Mg4Zr4Cu3AgIn4 (P-43m)

Mg4Zr4Cu3AgIn4 was derived from MgHfCuZn (F-43m) by replacing 25% of the Cu by Ag in an ordered pattern, then replacing Zn by In, then replacing Hf by Zr.

r2SCAN: meta-GGA DFT (VASP), gave the structure
PBEsol: plane-wave DFT (VASP), relaxed for itself
PET-OMAD-S: machine-learned potential, relaxed for itself

Computing times, on virtual CPUs of a shared Intel Xeon server
Method | k-points | One run
r2SCAN (VASP) | 5×5×5 | 2.8 min on 8 CPUs
PBEsol (VASP) | 5×5×5 | 2.7 min on 2 CPUs
PET-OMAD-S | n/a | under 1 s on 1 CPU
One run is the wall time to compute the 16-atom cell from scratch, at fixed geometry with those k-points, plus any analysis of its bands, orbitals and charges, which differs between methods.

The density of states is a broadened average over interpolated bands, and can be 20% or more from the value at the Fermi level itself.

The crystal is cubic (P-43m). Its primitive cell in fractional coordinates:
a, b, c = 6.767, 6.767, 6.767 Å; α, β, γ = 90°, 90°, 90°
Mg 0.9987 0.0013 0.0013
Mg 0.9987 0.4987 0.4987
Mg 0.5013 0.0013 0.4987
Mg 0.5013 0.4987 0.0013
Ag 0.25 0.75 0.75
Cu 0.25 0.25 0.25
Cu 0.75 0.75 0.25
Cu 0.75 0.25 0.75
In 0.75 0.25 0.25
In 0.75 0.75 0.75
In 0.25 0.25 0.75
In 0.25 0.75 0.25
Zr 0.5047 0.4953 0.4953
Zr 0.5047 0.0047 0.0047
Zr 0.9953 0.4953 0.0047
Zr 0.9953 0.0047 0.4953

At 0 K, PET-OMAD-S finds no imaginary vibration at the zone centre.

Property | Method and value
Formation energy (eV/atom) | r2SCAN gives −0.145, PBEsol gives −0.132, PET-OMAD-S gives −0.140
Volume per atom (Å³) | r2SCAN gives 19.36, PBEsol gives 18.94, PET-OMAD-S gives 18.90
Bulk modulus (GPa) | PET-OMAD-S gives 86
Density of states within 0.4 eV of E_F (states/eV per atom) | r2SCAN gives 0.48, PBEsol gives 0.54

It has no band gap in r2SCAN, and the states at the Fermi level are mainly Zr d. With 6×6×6 k-points in place of 5×5×5, r2SCAN gives a density of states within 0.4 eV of E_F of 0.43 states/eV per atom.